Relaxed structures from a DFT study of Y on Ge's site in GeSe2 (I-42d)

They can include metastable forms and reference structures, such as a clean host or a free molecule. Learned potentials proposed many of the starting structures, and made any amorphous part.

A periodic cell (Ge15Se32Y, charge -1), relaxed in HSE06:
48
Lattice="-11.5864 0 0 0 -11.5864 0 -5.7932 -5.7932 9.6418" pbc="T T T"
Y -11.584 -11.577 0.016
Ge -5.79 -11.58 0.031
Se -7.21 -7.266 1.186
Se -1.364 -7.246 1.229
Se -10.24 -4.367 1.22
Se -4.368 -4.327 1.175
Se -1.691 -1.715 1.222
Se -7.204 -1.454 1.241
Se -4.377 -10.152 1.274
Se -9.9 -9.862 1.251
Ge -5.783 -8.666 2.449
Ge -11.408 -8.594 2.431
Ge -11.784 -3 2.406
Ge -5.797 -2.923 2.433
Se -10.267 -13.087 3.461
Se -12.907 -10.089 3.521
Se -4.269 -7.251 3.578
Se -7.308 -4.333 3.572
Se -4.411 -13.128 3.749
Se -13.088 -4.45 3.747
Se -7.18 -10.039 3.764
Se -10.109 -7.132 3.761
Ge -14.394 -8.713 4.742
Ge -8.777 -2.86 4.71
Ge -8.666 -8.597 4.906
Ge -14.524 -2.988 4.901
Se -7.343 -12.966 5.864
Se -4.25 -10.19 5.896
Se -12.93 -7.272 5.893
Se -10.223 -4.283 5.893
Se -13.059 -13.104 6.045
Se -10.124 -10.07 6.057
Se -7.293 -7.121 6.14
Se -4.292 -4.471 6.153
Ge -14.466 -11.6 7.199
Ge -8.721 -11.589 7.194
Ge -14.378 -5.966 7.233
Ge -8.766 -5.596 7.224
Se -13.012 -16.002 8.408
Se -7.477 -15.683 8.39
Se -15.938 -13.018 8.374
Se -13.055 -10.17 8.446
Se -7.243 -10.182 8.374
Se -15.647 -7.458 8.432
Se -10.134 -7.139 8.407
Se -10.123 -13.02 8.451
Ge -11.586 -11.59 9.634
Ge -5.802 -11.602 9.595

A periodic cell (Ge15Se32Y, net moment 1 μB), relaxed in HSE06:
48
Lattice="-11.5864 0 0 0 -11.5864 0 -5.7932 -5.7932 9.6418" pbc="T T T"
Ge -0.03 -5.808 0.035
Ge -5.786 -11.568 0.064
Ge -5.759 -5.816 0.1
Se -10.038 -10.089 1.061
Se -1.617 -1.533 1.121
Se -4.355 -10.155 1.299
Se -7.214 -7.279 1.258
Se -1.383 -7.299 1.258
Se -10.254 -4.336 1.262
Se -4.372 -4.29 1.264
Se -7.242 -1.379 1.301
Ge -11.443 -8.776 2.332
Ge -11.775 -2.853 2.352
Ge -5.78 -8.699 2.488
Ge -5.844 -2.884 2.475
Se -10.228 -13.016 3.455
Se -12.986 -10.178 3.513
Se -10.062 -7.322 3.617
Se -4.284 -7.246 3.607
Se -7.324 -4.298 3.628
Se -13.117 -4.298 3.682
Se -4.453 -13.066 3.794
Se -7.121 -10.102 3.834
Ge -14.293 -8.632 4.697
Ge -8.844 -2.847 4.736
Ge -2.969 -14.5 4.921
Ge -8.644 -8.674 4.931
Se -12.74 -7.192 5.714
Se -10.338 -4.325 5.797
Se -7.385 -12.995 5.918
Se -13.113 -13.01 6.074
Se -10.139 -10.063 6.121
Se -7.338 -7.038 6.11
Se -4.254 -4.556 6.133
Se -4.178 -9.84 6.196
Ge -14.197 -5.978 7.096
Ge -8.74 -11.601 7.245
Ge -8.895 -5.575 7.183
Ge -14.459 -11.533 7.33
Se -15.333 -7.659 8.312
Se -7.644 -15.66 8.395
Se -15.944 -12.979 8.426
Se -7.264 -10.198 8.443
Se -10.211 -7.147 8.387
Se -13.054 -16.01 8.45
Se -10.108 -13.029 8.534
Se -12.977 -10.162 8.541
Y -5.81 -5.884 9.134

A periodic cell (Ge15Se32Y, charge +1), relaxed in DD-RSH-CAM:
48
Lattice="-11.5864 0 0 0 -11.5864 0 -5.7932 -5.7932 9.6418" pbc="T T T"
Ge -11.597 -5.798 0.049
Ge -5.767 -11.581 0.18
Ge -5.798 -5.8 0.188
Se -0.909 -0.786 0.93
Se -10.731 -10.785 0.959
Se -1.435 -7.306 1.208
Se -10.188 -4.272 1.189
Se -4.345 -10.158 1.406
Se -7.225 -7.28 1.36
Se -4.366 -4.339 1.368
Se -7.21 -1.413 1.385
Ge -11.701 -8.942 2.29
Ge -11.507 -2.617 2.251
Ge -5.795 -8.723 2.569
Ge -5.789 -2.869 2.555
Se -10.049 -7.592 3.314
Se -13.102 -3.989 3.328
Se -10.051 -12.921 3.566
Se -13.098 -10.233 3.646
Se -4.45 -12.967 3.825
Se -4.342 -7.299 3.766
Se -7.241 -4.282 3.755
Se -7.133 -10.209 3.851
Ge -8.816 -14.468 4.834
Ge -14.414 -14.303 4.831
Ge -8.761 -8.865 4.835
Ge -14.385 -8.7 4.892
Se -12.721 -7.238 5.717
Se -10.443 -4.348 5.699
Se -7.592 -7.017 5.952
Se -3.97 -4.557 5.968
Se -7.416 -13.022 6.068
Se -4.212 -10.179 6.095
Se -12.966 -13.075 6.194
Se -10.219 -10.097 6.186
Ge -14.022 -5.966 7.199
Ge -9.106 -5.588 7.192
Ge -8.783 -11.591 7.34
Ge -14.409 -11.589 7.357
Y -5.785 -5.795 7.801
Se -7.811 -15.726 8.427
Se -15.316 -7.424 8.416
Se -12.893 -15.954 8.504
Se -15.913 -13.008 8.514
Se -7.26 -10.179 8.486
Se -10.217 -7.197 8.506
Se -10.148 -13.011 8.618
Se -13.014 -10.168 8.609

A periodic cell (Ge15Se32Y, net moment 1 μB), relaxed in DD-RSH-CAM:
48
Lattice="-11.5864 0 0 0 -11.5864 0 -5.7932 -5.7932 9.6418" pbc="T T T"
Y -11.717 -11.576 0.488
Se -7.228 -7.276 1.095
Se -4.381 -4.393 1.073
Se -4.412 -10.13 1.201
Se -1.37 -7.176 1.247
Se -10.234 -4.325 1.203
Se -7.189 -1.433 1.2
Se -9.904 -9.758 1.27
Se -1.872 -2.012 1.361
Ge -5.751 -2.923 2.296
Ge -5.805 -8.64 2.385
Ge -11.397 -8.49 2.463
Ge -11.778 -3.17 2.555
Se -4.07 -13.212 3.455
Se -10.345 -13.124 3.509
Se -12.85 -10.045 3.544
Se -4.262 -7.255 3.51
Se -7.191 -4.259 3.585
Se -7.212 -9.982 3.708
Se -10.14 -7.04 3.824
Se -13.002 -4.634 3.923
Ge -8.702 -14.403 4.716
Ge -2.899 -8.754 4.723
Ge -8.65 -8.521 4.886
Ge -14.443 -3.094 4.942
Se -7.275 -12.913 5.829
Se -4.334 -10.27 5.816
Se -10.093 -4.24 5.949
Se -13.062 -13.097 6.021
Se -10.079 -10.039 6.017
Se -13.122 -7.332 6.021
Se -7.236 -7.127 6.144
Se -4.382 -4.398 6.145
Ge -14.514 -11.615 7.149
Ge -8.668 -11.524 7.16
Ge -14.565 -5.949 7.307
Ge -8.657 -5.597 7.268
Se -7.163 -10.141 8.335
Se -13.073 -16.008 8.353
Se -15.957 -13.025 8.363
Se -10.065 -12.992 8.369
Se -13.082 -10.192 8.367
Se -10.117 -7.118 8.372
Se -7.339 -15.753 8.488
Se -15.884 -7.343 8.576
Ge -11.611 -11.626 9.529
Ge -5.785 -11.592 9.587
Ge -11.603 -5.766 9.595

A periodic cell (Ge15Se32Y, charge -1), relaxed in DD-RSH-CAM:
48
Lattice="-11.5864 0 0 0 -11.5864 0 -5.7932 -5.7932 9.6418" pbc="T T T"
Y -11.583 -11.577 0.017
Ge -5.788 -11.581 0.033
Se -7.208 -7.264 1.185
Se -1.361 -7.245 1.229
Se -10.246 -4.369 1.223
Se -4.372 -4.328 1.176
Se -1.688 -1.714 1.222
Se -7.199 -1.453 1.241
Se -4.383 -10.152 1.278
Se -9.905 -9.862 1.254
Ge -5.786 -8.664 2.447
Ge -11.408 -8.593 2.43
Ge -11.785 -2.997 2.405
Ge -5.796 -2.921 2.43
Se -10.266 -13.095 3.463
Se -12.905 -10.084 3.521
Se -4.269 -7.259 3.578
Se -7.305 -4.326 3.57
Se -13.087 -4.443 3.747
Se -4.41 -13.138 3.75
Se -7.179 -10.032 3.764
Se -10.107 -7.14 3.763
Ge -14.393 -8.714 4.742
Ge -8.775 -2.861 4.711
Ge -8.665 -8.598 4.91
Ge -14.522 -2.988 4.904
Se -7.348 -12.966 5.864
Se -4.247 -10.188 5.894
Se -12.936 -7.273 5.893
Se -10.221 -4.282 5.889
Se -13.064 -13.102 6.048
Se -10.122 -10.071 6.057
Se -7.296 -7.12 6.141
Se -4.29 -4.472 6.151
Ge -14.466 -11.597 7.197
Ge -8.722 -11.59 7.192
Ge -14.379 -5.965 7.23
Ge -8.768 -5.594 7.219
Se -13.01 -16.011 8.407
Se -7.479 -15.69 8.389
Se -15.938 -13.01 8.373
Se -13.053 -10.178 8.447
Se -7.242 -10.192 8.373
Se -15.645 -7.452 8.431
Se -10.133 -7.131 8.405
Se -10.123 -13.014 8.451
Ge -11.585 -11.591 9.636
Ge -5.801 -11.603 9.597

A periodic cell (Ge15Se32Y, net moment 1 μB), relaxed in DD-RSH-CAM:
48
Lattice="-11.5864 0 0 0 -11.5864 0 -5.7932 -5.7932 9.6418" pbc="T T T"
Ge -0.031 -5.809 0.026
Ge -5.785 -11.568 0.056
Ge -5.758 -5.815 0.093
Se -10.047 -10.091 1.066
Se -1.61 -1.537 1.125
Se -4.367 -10.155 1.297
Se -7.201 -7.279 1.259
Se -1.37 -7.299 1.256
Se -10.268 -4.338 1.261
Se -4.385 -4.29 1.266
Se -7.231 -1.38 1.298
Ge -11.442 -8.775 2.34
Ge -11.774 -2.854 2.361
Ge -5.777 -8.698 2.495
Ge -5.847 -2.885 2.483
Se -10.23 -13.014 3.459
Se -12.984 -10.179 3.514
Se -10.062 -7.317 3.617
Se -4.282 -7.243 3.608
Se -7.325 -4.303 3.628
Se -13.116 -4.301 3.683
Se -4.455 -13.065 3.795
Se -7.121 -10.102 3.832
Ge -14.292 -8.632 4.69
Ge -8.844 -2.848 4.728
Ge -2.969 -14.5 4.913
Ge -8.644 -8.673 4.921
Se -12.745 -7.194 5.71
Se -10.33 -4.326 5.793
Se -7.398 -12.996 5.921
Se -13.127 -13.009 6.074
Se -10.125 -10.063 6.122
Se -7.353 -7.039 6.11
Se -4.242 -4.554 6.131
Se -4.165 -9.836 6.199
Ge -14.192 -5.978 7.094
Ge -8.9 -5.574 7.186
Ge -8.738 -11.599 7.254
Ge -14.461 -11.533 7.337
Se -15.332 -7.655 8.31
Se -7.644 -15.666 8.395
Se -15.943 -12.982 8.425
Se -7.263 -10.193 8.443
Se -10.209 -7.149 8.388
Se -13.057 -16.01 8.45
Se -10.109 -13.03 8.532
Se -12.977 -10.162 8.54
Y -5.812 -5.885 9.138
